Relaxed structures: ScInSi2O7

One point defect at a time was put into ScInSi2O7: O vacancy (site 3 of 4); O interstitial. The perfect cell has 33 atoms. Its lattice was held, and the atoms relaxed.

A neutral O vacancy (site 3 of 4) in ScInSi2O7 (C2), 33-atom cell, relaxed in PBEsol (VASP):
{"group": "C2", "cell": {"a": 12.623, "b": 8.582, "c": 7.199, "beta": 93.45}, "sites": [["In", "2a", 0, 0.6424, 0], ["In", "4c", 0.1685, 0.1412, 0.6707], ["O", "4c", 0.0053, 0.1749, 0.776], ["O", "4c", 0.0124, 0.4885, 0.7693], ["O", "4c", 0.0457, 0.8364, 0.1838], ["O", "4c", 0.1094, 0.3361, 0.5012], ["O", "4c", 0.1576, 0.989, 0.9063], ["O", "4c", 0.1586, 0.6776, 0.4577], ["O", "4c", 0.1632, 0.6732, 0.8958], ["O", "4c", 0.1651, 0.3424, 0.1638], ["O", "4c", 0.1661, 0.9857, 0.4489], ["O", "4c", 0.2284, 0.3325, 0.828], ["Sc", "2a", 0, 0.0208, 0], ["Sc", "4c", 0.1689, 0.5201, 0.6684], ["Si", "4c", 0.0606, 0.3339, 0.2847], ["Si", "4c", 0.0841, 0.8339, 0.4085], ["Si", "4c", 0.2293, 0.8323, 0.9527]]}

A neutral O interstitial in ScInSi2O7 (C2), 33-atom cell, relaxed in PBEsol (VASP):
34
Lattice="-5.5326 0 -4.6068 -4.3232 -4.2911 4.5982 -4.3232 4.2911 4.5982" pbc="T T T"
Si -4.497 -0.029 -2.669
O -6.04 -0.13 -2.19
Si -7.61 -0.015 -1.829
O -3.644 -0.027 -1.274
O -7.862 1.359 -0.968
O -8.001 -1.333 -0.93
In -9.831 1.637 0.015
Sc -6.574 2.668 0.021
In -6.667 -2.609 0.099
O -5.11 -1.401 0.921
O -8.64 -2.963 1.02
O -5.301 1.331 1.007
O -8.469 2.94 1.014
O -9.501 -0.088 1.284
O -2.858 0.008 1.343
Si -5.517 -0.076 1.827
O -7.12 -0.316 2
Si -8.597 -0.138 2.66
O -4.829 -0.038 3.31
O -9.026 1.415 3.315
O -11.29 -0.016 3.383
O -9.04 -1.458 3.534
O -5.684 -2.892 3.626
O -5.614 2.983 3.634
O -7.96 0.779 4.202
In -7.64 -2.614 4.639
Sc -4.384 -1.633 4.611
Sc -7.486 2.7 4.64
O -6.314 -1.258 5.603
O -6.154 1.497 5.785
O -10.428 -0.012 5.897
Si -6.529 0.084 6.545
O -8.086 0.135 7.01
Si -9.663 0.05 7.346
